Tetragonal MgCu2ZrTe4 from first principles

This crystal was modelled from MgCu2SnTe4 (I-42m) by replacing Sn by Zr.

How was it computed?
The DFT code relaxed the cell in r2SCAN, with the DFT code's soft PAW datasets, plane waves to 500 eV, Gaussian smearing of 0.1 eV. A copy was also relaxed with the hybrid HSE06, PBEsol and the machine-learned potential PET-OMat-S.

Computing times, on virtual CPUs of a shared AMD EPYC server
Method | k-points | One run
r2SCAN | 8×8×8 | 3 min on 1 CPU
PBEsol | 8×8×8 | 1.8 min on 1 CPU
r2SCAN+rVV10 | 8×8×8 | 90 s on 1 CPU
HSE06 | 8×8×8 | 68 s on 16 CPUs
PET-OMat-S | n/a | under 1 s on 1 CPU
One run is the wall time to compute the 8-atom cell from scratch, at fixed geometry with those k-points, plus any analysis of its bands, orbitals and charges, which differs between methods.

Spin-orbit coupling is left out of the properties listed below, though the crystal holds Te.

Where are the atoms?
Tetragonal, I-42m (No. 121), with a = 6.236 Å, c = 12.375 Å
Mg 2a (0, 0, 0)
Cu 4d (0, 1/2, 1/4)
Zr 2b (0, 0, 1/2)
Te 8i (0.248, 0.248, 0.3627)

Mg has 4 Te at 2.80 Å; Zr has 4 Te at 2.77 Å; Cu has 4 Te at 2.61 Å.

What does the calculation predict?
Band gap (eV): r2SCAN gives 0.91, HSE06 gives 1.63, PBEsol gives 0.65
Formation energy (eV/atom): r2SCAN gives −0.555, HSE06 gives −0.611, PBEsol gives −0.370, PET-OMat-S gives −0.445
Volume per atom (Å³): r2SCAN gives 30.08, HSE06 gives 30.45, PBEsol gives 29.20, PET-OMat-S gives 30.56
Bulk modulus (GPa): PET-OMat-S gives 44
Harmonic-mean electron mass (m_e): r2SCAN gives 0.483
Harmonic-mean hole mass (m_e): r2SCAN gives 1.00
Highest TO phonon at Γ (cm⁻¹): r2SCAN gives 248, PBEsol gives 247, PET-OMat-S gives 241

In r2SCAN the gap is direct; the valence edge is mainly Te p and Cu d; the conduction edge is mainly Zr d.

What is known of its stability?
At 0 K, r2SCAN finds no imaginary vibration at the zone centre.